Relaxed structures: ScTi3Co8

In ScTi3Co8, a fraction x of the Co atoms was replaced by Ni. Every composition used one cell of 12 atoms with 8 of these sites, and the atoms and the lattice relaxed.

ScTi3Co6Ni2 (R3m), spin-polarized, relaxed in PBEsol:
{"group": "R3m", "cell": {"a": 4.684, "c": 22.996}, "sites": [["Co", "9b", 0.0014, 0.5007, 0.4378], ["Co", "9b", 0.1675, 0.335, 0.2683], ["Ni", "3a", 0, 0, 0.1863], ["Ni", "3a", 0, 0, 0.6865], ["Sc", "3a", 0, 0, 0.9988], ["Ti", "3a", 0, 0, 0.3782], ["Ti", "3a", 0, 0, 0.499], ["Ti", "3a", 0, 0, 0.8724]]}

ScTi3Co4Ni4 (Cm), spin-polarized, relaxed in PBEsol (doubtful: the result may have an error that comes from the set-up or the analysis):
{"group": "Cm", "cell": {"a": 8.123, "b": 4.706, "c": 8.144, "beta": 110.1}, "sites": [["Co", "4b", 0.1761, 0.2524, 0.8003], ["Co", "4b", 0.195, 0.2511, 0.315], ["Ni", "2a", 0.1881, 0.5, 0.0589], ["Ni", "2a", 0.1886, 0, 0.5592], ["Ni", "2a", 0.4303, 0, 0.8136], ["Ni", "2a", 0.4423, 0.5, 0.309], ["Sc", "2a", 0.497, 0.5, 0.995], ["Ti", "2a", 0.0019, 0.5, 0.5016], ["Ti", "2a", 0.3711, 0.5, 0.6134], ["Ti", "2a", 0.3778, 0, 0.1368]]}

ScTi3Co2Ni6 (Cm), relaxed in PBEsol (doubtful: the result may have an error that comes from the set-up or the analysis):
{"group": "Cm", "cell": {"a": 8.203, "b": 4.681, "c": 8.115, "beta": 108.97}, "sites": [["Co", "2a", 0.4289, 0.5, 0.3161], ["Co", "2a", 0.4441, 0, 0.7864], ["Ni", "2a", 0.1792, 0, 0.5596], ["Ni", "2a", 0.1817, 0.5, 0.0584], ["Ni", "4b", 0.1779, 0.2501, 0.3101], ["Ni", "4b", 0.2011, 0.2491, 0.814], ["Sc", "2a", 0.4999, 0.5, 0.9931], ["Ti", "2a", 0.3697, 0.5, 0.6094], ["Ti", "2a", 0.3792, 0, 0.1411], ["Ti", "2a", 0.4988, 0, 0.5059]]}

ScTi3Ni8 (R3m), relaxed in PBEsol:
{"group": "R3m", "cell": {"a": 4.715, "c": 23.149}, "sites": [["Ni", "3a", 0, 0, 0.3139], ["Ni", "3a", 0, 0, 0.8139], ["Ni", "9b", 0.1668, 0.3335, 0.8965], ["Ni", "9b", 0.1669, 0.3337, 0.3982], ["Sc", "3a", 0, 0, 0.0032], ["Ti", "3a", 0, 0, 0.1313], ["Ti", "3a", 0, 0, 0.4958], ["Ti", "3a", 0, 0, 0.6185]]}
